Relaxed structures: SrNiAuZn

In SrNiAuZn, every Zn atom was replaced by Ag or Cd. Each began in the structure of SrNiAuZn, and the atoms and the lattice relaxed within its symmetry.

SrNiAuZn (R3m), relaxed in OFR2 (VASP):
{"group": "R3m", "cell": {"a": 4.296, "c": 15.762}, "sites": [["Au", "3a", 0, 0, 0.1985], ["Ni", "3a", 0, 0, 0.8112], ["Sr", "3a", 0, 0, 0.0012], ["Zn", "3a", 0, 0, 0.4866]]}

SrNiAuZn (R3m), relaxed in HSE12 (our DFT code):
{"group": "R3m", "cell": {"a": 4.367, "c": 15.889}, "sites": [["Au", "3a", 0, 0, 0.8026], ["Ni", "3a", 0, 0, 0.189], ["Sr", "3a", 0, 0, 0], ["Zn", "3a", 0, 0, 0.5109]]}

SrNiAuAg (R3m), relaxed in PBEsol (our DFT code):
{"group": "R3m", "cell": {"a": 4.468, "c": 15.281}, "sites": [["Ag", "3a", 0, 0, 0.5163], ["Au", "3a", 0, 0, 0.8023], ["Ni", "3a", 0, 0, 0.184], ["Sr", "3a", 0, 0, 0]]}

SrNiAuAg (R3m), relaxed in OFR2 (VASP):
{"group": "R3m", "cell": {"a": 4.462, "c": 15.397}, "sites": [["Ag", "3a", 0, 0, 0.5177], ["Au", "3a", 0, 0, 0.8017], ["Ni", "3a", 0, 0, 0.184], ["Sr", "3a", 0, 0, 0.9993]]}

SrNiAuAg (R3m), relaxed in HSE06 (our DFT code):
{"group": "R3m", "cell": {"a": 4.544, "c": 15.411}, "sites": [["Ag", "3a", 0, 0, 0.4847], ["Au", "3a", 0, 0, 0.1979], ["Ni", "3a", 0, 0, 0.8155], ["Sr", "3a", 0, 0, 0.9994]]}

SrNiAuAg (R3m), relaxed in HSE12 (our DFT code):
{"group": "R3m", "cell": {"a": 4.548, "c": 15.36}, "sites": [["Ag", "3a", 0, 0, 0.485], ["Au", "3a", 0, 0, 0.198], ["Ni", "3a", 0, 0, 0.8152], ["Sr", "3a", 0, 0, 0.9992]]}

SrNiAuCd (R3m), relaxed in PBEsol (our DFT code):
{"group": "R3m", "cell": {"a": 4.516, "c": 15.479}, "sites": [["Au", "3a", 0, 0, 0.7994], ["Cd", "3a", 0, 0, 0.5161], ["Ni", "3a", 0, 0, 0.1866], ["Sr", "3a", 0, 0, 0.0005]]}

SrNiAuCd (R3m), relaxed in OFR2 (VASP):
{"group": "R3m", "cell": {"a": 4.514, "c": 15.577}, "sites": [["Au", "3a", 0, 0, 0.2017], ["Cd", "3a", 0, 0, 0.4826], ["Ni", "3a", 0, 0, 0.813], ["Sr", "3a", 0, 0, 0.0001]]}

SrNiAuCd (R3m), relaxed in HSE06 (our DFT code):
{"group": "R3m", "cell": {"a": 4.59, "c": 15.647}, "sites": [["Au", "3a", 0, 0, 0.2], ["Cd", "3a", 0, 0, 0.4858], ["Ni", "3a", 0, 0, 0.8127], ["Sr", "3a", 0, 0, 0.9988]]}

SrNiAuCd (R3m), relaxed in HSE12 (our DFT code):
{"group": "R3m", "cell": {"a": 4.594, "c": 15.593}, "sites": [["Au", "3a", 0, 0, 0.2], ["Cd", "3a", 0, 0, 0.4863], ["Ni", "3a", 0, 0, 0.8125], ["Sr", "3a", 0, 0, 0.9986]]}

SrNiAuCd (R3m), held on the lattice of SrNiAuZn, relaxed in r2SCAN (our DFT code):
{"group": "R3m", "cell": {"a": 4.325, "c": 15.914}, "sites": [["Au", "3a", 0, 0, 0.209], ["Cd", "3a", 0, 0, 0.4734], ["Ni", "3a", 0, 0, 0.8133], ["Sr", "3a", 0, 0, 0.0016]]}

SrNiAuCd (R3m), held on the lattice of SrNiAuZn, relaxed in PBEsol (our DFT code):
{"group": "R3m", "cell": {"a": 4.304, "c": 15.684}, "sites": [["Au", "3a", 0, 0, 0.7911], ["Cd", "3a", 0, 0, 0.5262], ["Ni", "3a", 0, 0, 0.1869], ["Sr", "3a", 0, 0, 0.9984]]}

SrNiAuCd (R3m), held on the lattice of SrNiAuZn, relaxed in OFR2 (VASP):
{"group": "R3m", "cell": {"a": 4.296, "c": 15.76}, "sites": [["Au", "3a", 0, 0, 0.7901], ["Cd", "3a", 0, 0, 0.5275], ["Ni", "3a", 0, 0, 0.1868], ["Sr", "3a", 0, 0, 0.9981]]}

SrNiAuCd (R3m), held on the lattice of SrNiAuZn, relaxed in HSE06 (our DFT code):
{"group": "R3m", "cell": {"a": 4.367, "c": 15.91}, "sites": [["Au", "3a", 0, 0, 0.792], ["Cd", "3a", 0, 0, 0.5237], ["Ni", "3a", 0, 0, 0.188], ["Sr", "3a", 0, 0, 0.9988]]}

SrNiAuCd (R3m), held on the lattice of SrNiAuZn, relaxed in HSE12 (our DFT code):
{"group": "R3m", "cell": {"a": 4.366, "c": 15.889}, "sites": [["Au", "3a", 0, 0, 0.2079], ["Cd", "3a", 0, 0, 0.4766], ["Ni", "3a", 0, 0, 0.8117], ["Sr", "3a", 0, 0, 0.0011]]}
